NbZr2CGe2 (I-4m2)

This crystal was built from SnSi2CGe2 (I-4m2; itself made from SiGe by substitution) by replacing Si by Zr, then replacing Sn by Nb.

We optimised the atoms and lattice with plane-wave PBEsol in VASP, keeping the symmetry.

Computing times, on virtual CPUs of a shared server
Method | k-points | One run
PBEsol (VASP) | 9×9×9 | 3.7 min on 1 CPU
One run is the wall time to compute the 6-atom cell from scratch, at fixed geometry with those k-points, plus any analysis of its bands, orbitals and charges, which differs between methods.

A machine-learned potential finds that this structure, once disturbed, distorts and gains at least 723 meV per atom. The density of states is a broadened average over interpolated bands, and can be 20% or more from the value at the Fermi level itself. In a related crystal, the density of states at E_F still moved on a denser k-mesh. The formation energy's elemental references include diamond-cubic C.

Property | PBEsol
Formation energy (eV/atom) | 0.244
Volume per atom (Å³) | 21.87
Density of states at E_F (states/eV per atom) | 0.65

It has no band gap in PBEsol, and the states at the Fermi level are mainly Zr d and Nb d. The machine-learned potential PET-MAD-S 1.6 has no result, as it relaxes the parent to another structure.

In PBEsol it is unstable against its elements.

data_NbZr2CGe2
_symmetry_space_group_name_H-M 'I-4m2'
_symmetry_Int_Tables_number 119
_cell_length_a 3.74
_cell_length_b 3.74
_cell_length_c 18.766
_cell_angle_alpha 90
_cell_angle_beta 90
_cell_angle_gamma 90
loop_
_atom_site_label
_atom_site_fract_x
_atom_site_fract_y
_atom_site_fract_z
C1 0.5 0 0.25
Zr1 0 0 0.3062
Ge1 0 0.5 0.0882
Nb1 0 0 0